Relaxed structures: TiNb3C2P2

In TiNb3C2P2, every Ti atom was replaced by Sc, Zr or Hf. Each began in the structure of TiNb3C2P2, and the atoms and the lattice relaxed within its symmetry.

TiNb3C2P2 (P3m1), relaxed in PBEsol (our DFT code):
{"group": "P3m1", "cell": {"a": 3.239, "c": 11.482}, "sites": [["C", "1c", "2/3", "1/3", 0.3983], ["C", "1c", "2/3", "1/3", 0.9058], ["Nb", "1a", 0, 0, 0.2967], ["Nb", "1b", "1/3", "2/3", 0.4993], ["Nb", "1b", "1/3", "2/3", 0.8012], ["P", "1a", 0, 0, 0.6513], ["P", "1b", "1/3", "2/3", 0.1458], ["Ti", "1a", 0, 0, 0]]}

TiNb3C2P2 (P3m1), relaxed in AM05 (VASP):
{"group": "P3m1", "cell": {"a": 3.242, "c": 11.501}, "sites": [["C", "1c", "2/3", "1/3", 0.3981], ["C", "1c", "2/3", "1/3", 0.9065], ["Nb", "1a", 0, 0, 0.2962], ["Nb", "1b", "1/3", "2/3", 0.4996], ["Nb", "1b", "1/3", "2/3", 0.8013], ["P", "1a", 0, 0, 0.6515], ["P", "1b", "1/3", "2/3", 0.1452], ["Ti", "1a", 0, 0, 0.0001]]}

TiNb3C2P2 (P3m1), relaxed in vdW-DF3-opt1 (Quantum ESPRESSO):
{"group": "P3m1", "cell": {"a": 3.254, "c": 11.507}, "sites": [["C", "1c", "2/3", "1/3", 0.3982], ["C", "1c", "2/3", "1/3", 0.906], ["Nb", "1a", 0, 0, 0.2967], ["Nb", "1b", "1/3", "2/3", 0.4992], ["Nb", "1b", "1/3", "2/3", 0.8013], ["P", "1a", 0, 0, 0.6513], ["P", "1b", "1/3", "2/3", 0.1457], ["Ti", "1a", 0, 0, 0]]}

TiNb3C2P2 (P3m1), relaxed in r2SCAN+rVV10+SOC (our DFT code):
{"group": "P3m1", "cell": {"a": 3.269, "c": 11.494}, "sites": [["C", "1c", "2/3", "1/3", 0.3983], ["C", "1c", "2/3", "1/3", 0.9058], ["Nb", "1a", 0, 0, 0.2968], ["Nb", "1b", "1/3", "2/3", 0.4993], ["Nb", "1b", "1/3", "2/3", 0.8007], ["P", "1a", 0, 0, 0.6512], ["P", "1b", "1/3", "2/3", 0.1462], ["Ti", "1a", 0, 0, 0.0002]]}

TiNb3C2P2 (P3m1), relaxed in HSE06 (our DFT code):
{"group": "P3m1", "cell": {"a": 3.25, "c": 11.463}, "sites": [["C", "1c", "2/3", "1/3", 0.3983], ["C", "1c", "2/3", "1/3", 0.9061], ["Nb", "1a", 0, 0, 0.2971], ["Nb", "1b", "1/3", "2/3", 0.4989], ["Nb", "1b", "1/3", "2/3", 0.8009], ["P", "1a", 0, 0, 0.6513], ["P", "1b", "1/3", "2/3", 0.1461], ["Ti", "1a", 0, 0, 0.9998]]}

TiNb3C2P2 (P3m1), relaxed in HSE12s+SOC (our DFT code):
{"group": "P3m1", "cell": {"a": 3.245, "c": 11.447}, "sites": [["C", "1c", "2/3", "1/3", 0.3982], ["C", "1c", "2/3", "1/3", 0.9063], ["Nb", "1a", 0, 0, 0.2971], ["Nb", "1b", "1/3", "2/3", 0.4988], ["Nb", "1b", "1/3", "2/3", 0.8009], ["P", "1a", 0, 0, 0.6513], ["P", "1b", "1/3", "2/3", 0.146], ["Ti", "1a", 0, 0, 0.9998]]}

ScNb3C2P2 (P3m1), relaxed in PBEsol (our DFT code):
{"group": "P3m1", "cell": {"a": 3.264, "c": 11.809}, "sites": [["C", "1c", "2/3", "1/3", 0.4021], ["C", "1c", "2/3", "1/3", 0.8934], ["Nb", "1a", 0, 0, 0.3034], ["Nb", "1b", "1/3", "2/3", 0.5004], ["Nb", "1b", "1/3", "2/3", 0.7924], ["P", "1a", 0, 0, 0.6472], ["P", "1b", "1/3", "2/3", 0.1595], ["Sc", "1a", 0, 0, 0.0001]]}

ScNb3C2P2 (P3m1), relaxed in vdW-DF3-opt1 (Quantum ESPRESSO):
{"group": "P3m1", "cell": {"a": 3.279, "c": 11.829}, "sites": [["C", "1c", "2/3", "1/3", 0.402], ["C", "1c", "2/3", "1/3", 0.8939], ["Nb", "1a", 0, 0, 0.3032], ["Nb", "1b", "1/3", "2/3", 0.5002], ["Nb", "1b", "1/3", "2/3", 0.7926], ["P", "1a", 0, 0, 0.6473], ["P", "1b", "1/3", "2/3", 0.1592], ["Sc", "1a", 0, 0, 0.0001]]}

ScNb3C2P2 (P3m1), relaxed in r2SCAN+rVV10+SOC (our DFT code):
{"group": "P3m1", "cell": {"a": 3.296, "c": 11.816}, "sites": [["C", "1c", "2/3", "1/3", 0.4022], ["C", "1c", "2/3", "1/3", 0.8935], ["Nb", "1a", 0, 0, 0.3031], ["Nb", "1b", "1/3", "2/3", 0.5002], ["Nb", "1b", "1/3", "2/3", 0.7918], ["P", "1a", 0, 0, 0.6472], ["P", "1b", "1/3", "2/3", 0.1601], ["Sc", "1a", 0, 0, 0.0004]]}

ScNb3C2P2 (P3m1), relaxed in HSE06 (our DFT code):
{"group": "P3m1", "cell": {"a": 3.278, "c": 11.806}, "sites": [["C", "1c", "2/3", "1/3", 0.4022], ["C", "1c", "2/3", "1/3", 0.8932], ["Nb", "1a", 0, 0, 0.3038], ["Nb", "1b", "1/3", "2/3", 0.4999], ["Nb", "1b", "1/3", "2/3", 0.7915], ["P", "1a", 0, 0, 0.647], ["P", "1b", "1/3", "2/3", 0.161], ["Sc", "1a", 0, 0, 0.9998]]}

ScNb3C2P2 (P3m1), relaxed in HSE12s+SOC (our DFT code):
{"group": "P3m1", "cell": {"a": 3.275, "c": 11.788}, "sites": [["C", "1c", "2/3", "1/3", 0.4022], ["C", "1c", "2/3", "1/3", 0.893], ["Nb", "1a", 0, 0, 0.304], ["Nb", "1b", "1/3", "2/3", 0.4998], ["Nb", "1b", "1/3", "2/3", 0.7914], ["P", "1a", 0, 0, 0.647], ["P", "1b", "1/3", "2/3", 0.1612], ["Sc", "1a", 0, 0, 0.9999]]}

ZrNb3C2P2 (P3m1), relaxed in PBEsol (our DFT code):
{"group": "P3m1", "cell": {"a": 3.295, "c": 11.704}, "sites": [["C", "1c", "2/3", "1/3", 0.4025], ["C", "1c", "2/3", "1/3", 0.8923], ["Nb", "1a", 0, 0, 0.3044], ["Nb", "1b", "1/3", "2/3", 0.4998], ["Nb", "1b", "1/3", "2/3", 0.7926], ["P", "1a", 0, 0, 0.6474], ["P", "1b", "1/3", "2/3", 0.1591], ["Zr", "1a", 0, 0, 0.0004]]}

ZrNb3C2P2 (P3m1), relaxed in vdW-DF3-opt1 (Quantum ESPRESSO):
{"group": "P3m1", "cell": {"a": 3.311, "c": 11.729}, "sites": [["C", "1c", "2/3", "1/3", 0.4025], ["C", "1c", "2/3", "1/3", 0.8924], ["Nb", "1a", 0, 0, 0.3044], ["Nb", "1b", "1/3", "2/3", 0.4996], ["Nb", "1b", "1/3", "2/3", 0.7927], ["P", "1a", 0, 0, 0.6474], ["P", "1b", "1/3", "2/3", 0.159], ["Zr", "1a", 0, 0, 0.0004]]}

ZrNb3C2P2 (P3m1), relaxed in r2SCAN+rVV10+SOC (our DFT code):
{"group": "P3m1", "cell": {"a": 3.328, "c": 11.712}, "sites": [["C", "1c", "2/3", "1/3", 0.4026], ["C", "1c", "2/3", "1/3", 0.8925], ["Nb", "1a", 0, 0, 0.3044], ["Nb", "1b", "1/3", "2/3", 0.4996], ["Nb", "1b", "1/3", "2/3", 0.7922], ["P", "1a", 0, 0, 0.6474], ["P", "1b", "1/3", "2/3", 0.1594], ["Zr", "1a", 0, 0, 0.0005]]}

ZrNb3C2P2 (P3m1), relaxed in HSE06 (our DFT code):
{"group": "P3m1", "cell": {"a": 3.309, "c": 11.688}, "sites": [["C", "1c", "2/3", "1/3", 0.4026], ["C", "1c", "2/3", "1/3", 0.8923], ["Nb", "1a", 0, 0, 0.3045], ["Nb", "1b", "1/3", "2/3", 0.4994], ["Nb", "1b", "1/3", "2/3", 0.7925], ["P", "1a", 0, 0, 0.6475], ["P", "1b", "1/3", "2/3", 0.1596], ["Zr", "1a", 0, 0, 0]]}

ZrNb3C2P2 (P3m1), relaxed in HSE12s+SOC (our DFT code):
{"group": "P3m1", "cell": {"a": 3.305, "c": 11.675}, "sites": [["C", "1c", "2/3", "1/3", 0.4026], ["C", "1c", "2/3", "1/3", 0.8922], ["Nb", "1a", 0, 0, 0.3047], ["Nb", "1b", "1/3", "2/3", 0.4994], ["Nb", "1b", "1/3", "2/3", 0.7925], ["P", "1a", 0, 0, 0.6474], ["P", "1b", "1/3", "2/3", 0.1598], ["Zr", "1a", 0, 0, 0.9999]]}

HfNb3C2P2 (P3m1), relaxed in PBEsol (our DFT code):
{"group": "P3m1", "cell": {"a": 3.286, "c": 11.657}, "sites": [["C", "1c", "2/3", "1/3", 0.4017], ["C", "1c", "2/3", "1/3", 0.8957], ["Hf", "1a", 0, 0, 0.0005], ["Nb", "1a", 0, 0, 0.303], ["Nb", "1b", "1/3", "2/3", 0.4994], ["Nb", "1b", "1/3", "2/3", 0.7937], ["P", "1a", 0, 0, 0.6479], ["P", "1b", "1/3", "2/3", 0.1566]]}

HfNb3C2P2 (P3m1), relaxed in AM05 (VASP):
{"group": "P3m1", "cell": {"a": 3.288, "c": 11.674}, "sites": [["C", "1c", "2/3", "1/3", 0.4015], ["C", "1c", "2/3", "1/3", 0.8967], ["Hf", "1a", 0, 0, 0.0004], ["Nb", "1a", 0, 0, 0.3024], ["Nb", "1b", "1/3", "2/3", 0.4996], ["Nb", "1b", "1/3", "2/3", 0.7939], ["P", "1a", 0, 0, 0.6482], ["P", "1b", "1/3", "2/3", 0.1559]]}

HfNb3C2P2 (P3m1), relaxed in vdW-DF3-opt1 (Quantum ESPRESSO):
{"group": "P3m1", "cell": {"a": 3.301, "c": 11.68}, "sites": [["C", "1c", "2/3", "1/3", 0.4016], ["C", "1c", "2/3", "1/3", 0.8961], ["Hf", "1a", 0, 0, 0.0003], ["Nb", "1a", 0, 0, 0.3029], ["Nb", "1b", "1/3", "2/3", 0.4993], ["Nb", "1b", "1/3", "2/3", 0.7938], ["P", "1a", 0, 0, 0.648], ["P", "1b", "1/3", "2/3", 0.1565]]}

HfNb3C2P2 (P3m1), relaxed in r2SCAN+rVV10+SOC (our DFT code):
{"group": "P3m1", "cell": {"a": 3.316, "c": 11.657}, "sites": [["C", "1c", "2/3", "1/3", 0.4016], ["C", "1c", "2/3", "1/3", 0.8966], ["Hf", "1a", 0, 0, 0.0006], ["Nb", "1a", 0, 0, 0.3027], ["Nb", "1b", "1/3", "2/3", 0.4991], ["Nb", "1b", "1/3", "2/3", 0.7935], ["P", "1a", 0, 0, 0.6481], ["P", "1b", "1/3", "2/3", 0.1563]]}

HfNb3C2P2 (P3m1), relaxed in HSE06 (our DFT code):
{"group": "P3m1", "cell": {"a": 3.302, "c": 11.649}, "sites": [["C", "1c", "2/3", "1/3", 0.4019], ["C", "1c", "2/3", "1/3", 0.8953], ["Hf", "1a", 0, 0, 0.0001], ["Nb", "1a", 0, 0, 0.3034], ["Nb", "1b", "1/3", "2/3", 0.4991], ["Nb", "1b", "1/3", "2/3", 0.7932], ["P", "1a", 0, 0, 0.6479], ["P", "1b", "1/3", "2/3", 0.1576]]}

HfNb3C2P2 (P3m1), relaxed in HSE12s+SOC (our DFT code):
{"group": "P3m1", "cell": {"a": 3.298, "c": 11.636}, "sites": [["C", "1c", "2/3", "1/3", 0.4019], ["C", "1c", "2/3", "1/3", 0.8952], ["Hf", "1a", 0, 0, 0.0001], ["Nb", "1a", 0, 0, 0.3035], ["Nb", "1b", "1/3", "2/3", 0.499], ["Nb", "1b", "1/3", "2/3", 0.7932], ["P", "1a", 0, 0, 0.6478], ["P", "1b", "1/3", "2/3", 0.1578]]}

HfNb3C2P2 (P3m1), held on the lattice of TiNb3C2P2, relaxed in r2SCAN (our DFT code):
{"group": "P3m1", "cell": {"a": 3.276, "c": 11.506}, "sites": [["C", "1c", "2/3", "1/3", 0.4015], ["C", "1c", "2/3", "1/3", 0.8965], ["Hf", "1a", 0, 0, 0.0012], ["Nb", "1a", 0, 0, 0.3022], ["Nb", "1b", "1/3", "2/3", 0.4998], ["Nb", "1b", "1/3", "2/3", 0.7931], ["P", "1a", 0, 0, 0.648], ["P", "1b", "1/3", "2/3", 0.1561]]}

HfNb3C2P2 (P3m1), held on the lattice of TiNb3C2P2, relaxed in PBEsol (our DFT code):
{"group": "P3m1", "cell": {"a": 3.239, "c": 11.482}, "sites": [["C", "1c", "2/3", "1/3", 0.4016], ["C", "1c", "2/3", "1/3", 0.8959], ["Hf", "1a", 0, 0, 0.0012], ["Nb", "1a", 0, 0, 0.3023], ["Nb", "1b", "1/3", "2/3", 0.5001], ["Nb", "1b", "1/3", "2/3", 0.7934], ["P", "1a", 0, 0, 0.648], ["P", "1b", "1/3", "2/3", 0.1561]]}

HfNb3C2P2 (P3m1), held on the lattice of TiNb3C2P2, relaxed in vdW-DF3-opt1 (Quantum ESPRESSO):
{"group": "P3m1", "cell": {"a": 3.254, "c": 11.507}, "sites": [["C", "1c", "2/3", "1/3", 0.4015], ["C", "1c", "2/3", "1/3", 0.8961], ["Hf", "1a", 0, 0, 0.001], ["Nb", "1a", 0, 0, 0.3023], ["Nb", "1b", "1/3", "2/3", 0.5], ["Nb", "1b", "1/3", "2/3", 0.7935], ["P", "1a", 0, 0, 0.648], ["P", "1b", "1/3", "2/3", 0.1561]]}

HfNb3C2P2 (P3m1), held on the lattice of TiNb3C2P2, relaxed in r2SCAN+rVV10+SOC (our DFT code):
{"group": "P3m1", "cell": {"a": 3.269, "c": 11.493}, "sites": [["C", "1c", "2/3", "1/3", 0.4015], ["C", "1c", "2/3", "1/3", 0.8967], ["Hf", "1a", 0, 0, 0.0013], ["Nb", "1a", 0, 0, 0.3021], ["Nb", "1b", "1/3", "2/3", 0.4999], ["Nb", "1b", "1/3", "2/3", 0.7932], ["P", "1a", 0, 0, 0.6481], ["P", "1b", "1/3", "2/3", 0.1559]]}

HfNb3C2P2 (P3m1), held on the lattice of TiNb3C2P2, relaxed in HSE06 (our DFT code):
{"group": "P3m1", "cell": {"a": 3.25, "c": 11.465}, "sites": [["C", "1c", "2/3", "1/3", 0.4018], ["C", "1c", "2/3", "1/3", 0.8954], ["Hf", "1a", 0, 0, 0.0009], ["Nb", "1a", 0, 0, 0.3027], ["Nb", "1b", "1/3", "2/3", 0.4999], ["Nb", "1b", "1/3", "2/3", 0.7929], ["P", "1a", 0, 0, 0.6479], ["P", "1b", "1/3", "2/3", 0.157]]}

HfNb3C2P2 (P3m1), held on the lattice of TiNb3C2P2, relaxed in HSE12s+SOC (our DFT code):
{"group": "P3m1", "cell": {"a": 3.245, "c": 11.45}, "sites": [["C", "1c", "2/3", "1/3", 0.4018], ["C", "1c", "2/3", "1/3", 0.8953], ["Hf", "1a", 0, 0, 0.0009], ["Nb", "1a", 0, 0, 0.3028], ["Nb", "1b", "1/3", "2/3", 0.4998], ["Nb", "1b", "1/3", "2/3", 0.793], ["P", "1a", 0, 0, 0.6478], ["P", "1b", "1/3", "2/3", 0.1571]]}
